Relaxed structures: MgZn2S3

Hydrostatic pressure was applied to MgZn2S3. The atoms and the lattice relaxed at each pressure.

MgZn2S3 (P3m1), relaxed in r2SCAN (VASP):
{"group": "P3m1", "cell": {"a": 3.868, "c": 9.505}, "sites": [["Mg", "1a", 0, 0, 0.9998], ["S", "1a", 0, 0, 0.7421], ["S", "1b", "1/3", "2/3", 0.0921], ["S", "1c", "2/3", "1/3", 0.4165], ["Zn", "1b", "1/3", "2/3", 0.3378], ["Zn", "1c", "2/3", "1/3", 0.6617]]}

MgZn2S3 (P3m1), relaxed in PBEsol+D3 (GPAW):
{"group": "P3m1", "cell": {"a": 3.818, "c": 9.406}, "sites": [["Mg", "1a", 0, 0, 0.9988], ["S", "1a", 0, 0, 0.7408], ["S", "1b", "1/3", "2/3", 0.0938], ["S", "1c", "2/3", "1/3", 0.4166], ["Zn", "1b", "1/3", "2/3", 0.3388], ["Zn", "1c", "2/3", "1/3", 0.6612]]}

MgZn2S3 (P3m1), relaxed in r2SCAN-L (VASP):
{"group": "P3m1", "cell": {"a": 3.871, "c": 9.5}, "sites": [["Mg", "1a", 0, 0, 0.0001], ["S", "1a", 0, 0, 0.7433], ["S", "1b", "1/3", "2/3", 0.0906], ["S", "1c", "2/3", "1/3", 0.4165], ["Zn", "1b", "1/3", "2/3", 0.3366], ["Zn", "1c", "2/3", "1/3", 0.6628]]}

MgZn2S3 (P3m1), relaxed in LDA (SIESTA):
{"group": "P3m1", "cell": {"a": 3.833, "c": 9.452}, "sites": [["Mg", "1a", 0, 0, 0.9989], ["S", "1a", 0, 0, 0.7407], ["S", "1b", "1/3", "2/3", 0.0941], ["S", "1c", "2/3", "1/3", 0.4165], ["Zn", "1b", "1/3", "2/3", 0.3391], ["Zn", "1c", "2/3", "1/3", 0.6606]]}

MgZn2S3 (P3m1), at 0.5 GPa, relaxed in r2SCAN (VASP):
{"group": "P3m1", "cell": {"a": 3.859, "c": 9.483}, "sites": [["Mg", "1a", 0, 0, 0.9996], ["S", "1a", 0, 0, 0.7421], ["S", "1b", "1/3", "2/3", 0.0921], ["S", "1c", "2/3", "1/3", 0.4165], ["Zn", "1b", "1/3", "2/3", 0.3378], ["Zn", "1c", "2/3", "1/3", 0.6618]]}

MgZn2S3 (P3m1), at 0.5 GPa, relaxed in PBEsol (VASP):
{"group": "P3m1", "cell": {"a": 3.841, "c": 9.458}, "sites": [["Mg", "1a", 0, 0, 0.9991], ["S", "1a", 0, 0, 0.7409], ["S", "1b", "1/3", "2/3", 0.0936], ["S", "1c", "2/3", "1/3", 0.4166], ["Zn", "1b", "1/3", "2/3", 0.3384], ["Zn", "1c", "2/3", "1/3", 0.6614]]}

MgZn2S3 (P3m1), at 0.5 GPa, relaxed in PBEsol+D3 (GPAW):
{"group": "P3m1", "cell": {"a": 3.81, "c": 9.388}, "sites": [["Mg", "1a", 0, 0, 0.9987], ["S", "1a", 0, 0, 0.7408], ["S", "1b", "1/3", "2/3", 0.0938], ["S", "1c", "2/3", "1/3", 0.4167], ["Zn", "1b", "1/3", "2/3", 0.3388], ["Zn", "1c", "2/3", "1/3", 0.6612]]}

MgZn2S3 (P3m1), at 0.5 GPa, relaxed in r2SCAN-L (VASP):
{"group": "P3m1", "cell": {"a": 3.862, "c": 9.476}, "sites": [["Mg", "1a", 0, 0, 0.9999], ["S", "1a", 0, 0, 0.7432], ["S", "1b", "1/3", "2/3", 0.0906], ["S", "1c", "2/3", "1/3", 0.4166], ["Zn", "1b", "1/3", "2/3", 0.3368], ["Zn", "1c", "2/3", "1/3", 0.6629]]}

MgZn2S3 (P3m1), at 0.5 GPa, relaxed in LDA (SIESTA):
{"group": "P3m1", "cell": {"a": 3.825, "c": 9.433}, "sites": [["Mg", "1a", 0, 0, 0.9988], ["S", "1a", 0, 0, 0.7408], ["S", "1b", "1/3", "2/3", 0.0941], ["S", "1c", "2/3", "1/3", 0.4165], ["Zn", "1b", "1/3", "2/3", 0.3392], ["Zn", "1c", "2/3", "1/3", 0.6606]]}

MgZn2S3 (P3m1), at 1 GPa, relaxed in r2SCAN (VASP):
{"group": "P3m1", "cell": {"a": 3.85, "c": 9.462}, "sites": [["Mg", "1a", 0, 0, 0.9995], ["S", "1a", 0, 0, 0.7421], ["S", "1b", "1/3", "2/3", 0.0921], ["S", "1c", "2/3", "1/3", 0.4166], ["Zn", "1b", "1/3", "2/3", 0.3378], ["Zn", "1c", "2/3", "1/3", 0.6619]]}

MgZn2S3 (P3m1), at 1 GPa, relaxed in PBEsol (VASP):
{"group": "P3m1", "cell": {"a": 3.832, "c": 9.437}, "sites": [["Mg", "1a", 0, 0, 0.999], ["S", "1a", 0, 0, 0.7409], ["S", "1b", "1/3", "2/3", 0.0936], ["S", "1c", "2/3", "1/3", 0.4166], ["Zn", "1b", "1/3", "2/3", 0.3385], ["Zn", "1c", "2/3", "1/3", 0.6614]]}

MgZn2S3 (P3m1), at 1 GPa, relaxed in PBEsol+D3 (GPAW):
{"group": "P3m1", "cell": {"a": 3.802, "c": 9.369}, "sites": [["Mg", "1a", 0, 0, 0.9986], ["S", "1a", 0, 0, 0.7408], ["S", "1b", "1/3", "2/3", 0.0938], ["S", "1c", "2/3", "1/3", 0.4167], ["Zn", "1b", "1/3", "2/3", 0.3388], ["Zn", "1c", "2/3", "1/3", 0.6613]]}

MgZn2S3 (P3m1), at 1 GPa, relaxed in r2SCAN-L (VASP):
{"group": "P3m1", "cell": {"a": 3.852, "c": 9.453}, "sites": [["Mg", "1a", 0, 0, 0.9998], ["S", "1a", 0, 0, 0.7432], ["S", "1b", "1/3", "2/3", 0.0906], ["S", "1c", "2/3", "1/3", 0.4166], ["Zn", "1b", "1/3", "2/3", 0.3369], ["Zn", "1c", "2/3", "1/3", 0.663]]}

MgZn2S3 (P3m1), at 1 GPa, relaxed in LDA (SIESTA):
{"group": "P3m1", "cell": {"a": 3.816, "c": 9.414}, "sites": [["Mg", "1a", 0, 0, 0.9987], ["S", "1a", 0, 0, 0.7408], ["S", "1b", "1/3", "2/3", 0.094], ["S", "1c", "2/3", "1/3", 0.4166], ["Zn", "1b", "1/3", "2/3", 0.3392], ["Zn", "1c", "2/3", "1/3", 0.6607]]}

MgZn2S3 (P3m1), at 2 GPa, relaxed in r2SCAN (VASP):
{"group": "P3m1", "cell": {"a": 3.834, "c": 9.423}, "sites": [["Mg", "1a", 0, 0, 0.9994], ["S", "1a", 0, 0, 0.7421], ["S", "1b", "1/3", "2/3", 0.092], ["S", "1c", "2/3", "1/3", 0.4166], ["Zn", "1b", "1/3", "2/3", 0.3378], ["Zn", "1c", "2/3", "1/3", 0.6621]]}

MgZn2S3 (P3m1), at 2 GPa, relaxed in PBEsol (VASP):
{"group": "P3m1", "cell": {"a": 3.816, "c": 9.398}, "sites": [["Mg", "1a", 0, 0, 0.9988], ["S", "1a", 0, 0, 0.7409], ["S", "1b", "1/3", "2/3", 0.0936], ["S", "1c", "2/3", "1/3", 0.4167], ["Zn", "1b", "1/3", "2/3", 0.3385], ["Zn", "1c", "2/3", "1/3", 0.6615]]}

MgZn2S3 (P3m1), at 2 GPa, relaxed in PBEsol+D3 (GPAW):
{"group": "P3m1", "cell": {"a": 3.786, "c": 9.333}, "sites": [["Mg", "1a", 0, 0, 0.9984], ["S", "1a", 0, 0, 0.7408], ["S", "1b", "1/3", "2/3", 0.0938], ["S", "1c", "2/3", "1/3", 0.4167], ["Zn", "1b", "1/3", "2/3", 0.3388], ["Zn", "1c", "2/3", "1/3", 0.6614]]}

MgZn2S3 (P3m1), at 2 GPa, relaxed in r2SCAN-L (VASP):
{"group": "P3m1", "cell": {"a": 3.834, "c": 9.409}, "sites": [["Mg", "1a", 0, 0, 0.9995], ["S", "1a", 0, 0, 0.743], ["S", "1b", "1/3", "2/3", 0.0906], ["S", "1c", "2/3", "1/3", 0.4166], ["Zn", "1b", "1/3", "2/3", 0.3371], ["Zn", "1c", "2/3", "1/3", 0.6632]]}

MgZn2S3 (P3m1), at 2 GPa, relaxed in LDA (SIESTA):
{"group": "P3m1", "cell": {"a": 3.801, "c": 9.376}, "sites": [["Mg", "1a", 0, 0, 0.9985], ["S", "1a", 0, 0, 0.7409], ["S", "1b", "1/3", "2/3", 0.094], ["S", "1c", "2/3", "1/3", 0.4166], ["Zn", "1b", "1/3", "2/3", 0.3392], ["Zn", "1c", "2/3", "1/3", 0.6608]]}
